Relaxed structures: WMoN2

Biaxial strain was applied to WMoN2 in the (0001) plane. Positive strain is tensile. Indices refer to the conventional cell of the ordered crystal (P63/mmc). The atoms and the rest of the lattice relaxed, so that the only stress is the imposed one.

WMoN2 (P63/mmc), -1.5% biaxial strain in the (0001) plane, relaxed in r2SCAN (VASP):
{"group": "P6_3/mmc", "cell": {"a": 2.81, "c": 11.594}, "sites": [["Mo", "2a", 0, 0, 0], ["N", "4f", "1/3", "2/3", 0.1319], ["W", "2b", 0, 0, 0.25]]}

WMoN2 (P63/mmc), -1.5% biaxial strain in the (0001) plane, relaxed in PBEsol (Quantum ESPRESSO):
{"group": "P6_3/mmc", "cell": {"a": 2.795, "c": 11.475}, "sites": [["Mo", "2a", 0, 0, 0], ["N", "4f", "1/3", "2/3", 0.1307], ["W", "2b", 0, 0, 0.25]]}

WMoN2 (P63/mmc), +1.5% biaxial strain in the (0001) plane, relaxed in r2SCAN (VASP):
{"group": "P6_3/mmc", "cell": {"a": 2.895, "c": 11.4}, "sites": [["Mo", "2a", 0, 0, 0], ["N", "4f", "1/3", "2/3", 0.132], ["W", "2b", 0, 0, 0.25]]}

WMoN2 (P63/mmc), +1.5% biaxial strain in the (0001) plane, relaxed in PBEsol (Quantum ESPRESSO):
{"group": "P6_3/mmc", "cell": {"a": 2.88, "c": 11.281}, "sites": [["Mo", "2a", 0, 0, 0], ["N", "4f", "1/3", "2/3", 0.1309], ["W", "2b", 0, 0, 0.25]]}

WMoN2 (P63/mmc), +3% biaxial strain in the (0001) plane, relaxed in r2SCAN (VASP):
{"group": "P6_3/mmc", "cell": {"a": 2.938, "c": 11.304}, "sites": [["Mo", "2a", 0, 0, 0], ["N", "4f", "1/3", "2/3", 0.1318], ["W", "2b", 0, 0, 0.25]]}

WMoN2 (P63/mmc), +3% biaxial strain in the (0001) plane, relaxed in PBEsol (Quantum ESPRESSO):
{"group": "P6_3/mmc", "cell": {"a": 2.923, "c": 11.19}, "sites": [["Mo", "2a", 0, 0, 0], ["N", "4f", "1/3", "2/3", 0.1308], ["W", "2b", 0, 0, 0.25]]}

WMoN2 (P63/mmc), +3% biaxial strain in the (0001) plane, other dimensions held, relaxed in r2SCAN (VASP):
{"group": "P6_3/mmc", "cell": {"a": 2.938, "c": 11.5}, "sites": [["Mo", "2a", 0, 0, 0], ["N", "4f", "1/3", "2/3", 0.1328], ["W", "2b", 0, 0, 0.25]]}

WMoN2 (P63/mmc), +3% biaxial strain in the (0001) plane, other dimensions held, relaxed in PBEsol (Quantum ESPRESSO):
{"group": "P6_3/mmc", "cell": {"a": 2.923, "c": 11.377}, "sites": [["Mo", "2a", 0, 0, 0], ["N", "4f", "1/3", "2/3", 0.1315], ["W", "2b", 0, 0, 0.25]]}
